Relaxed structures: Fe

A uniaxial stress strained pure Fe along [001]. Positive strain is tensile. The atoms and the rest of the lattice relaxed, so that the only stress is the imposed one.

Fe (Im-3m), -2.4% uniaxial strain along [001], spin-polarized, relaxed in PBEsol (VASP):
{"group": "I4/mmm", "cell": {"a": 2.809, "c": 2.719}, "sites": [["Fe", "2a", 0, 0, 0]]}

Fe (Im-3m), -1.2% uniaxial strain along [001], spin-polarized, relaxed in PBEsol (VASP):
{"group": "I4/mmm", "cell": {"a": 2.797, "c": 2.752}, "sites": [["Fe", "2a", 0, 0, 0]]}

Fe (Im-3m), +1.2% uniaxial strain along [001], spin-polarized, relaxed in PBEsol (VASP):
{"group": "I4/mmm", "cell": {"a": 2.774, "c": 2.819}, "sites": [["Fe", "2a", 0, 0, 0]]}

Fe (Im-3m), +2.4% uniaxial strain along [001], spin-polarized, relaxed in PBEsol (VASP):
{"group": "I4/mmm", "cell": {"a": 2.763, "c": 2.852}, "sites": [["Fe", "2a", 0, 0, 0]]}

Fe (Im-3m), +2.4% uniaxial strain along [001], other dimensions held, spin-polarized, relaxed in PBEsol (VASP):
{"group": "I4/mmm", "cell": {"a": 2.786, "c": 2.852}, "sites": [["Fe", "2a", 0, 0, 0]]}
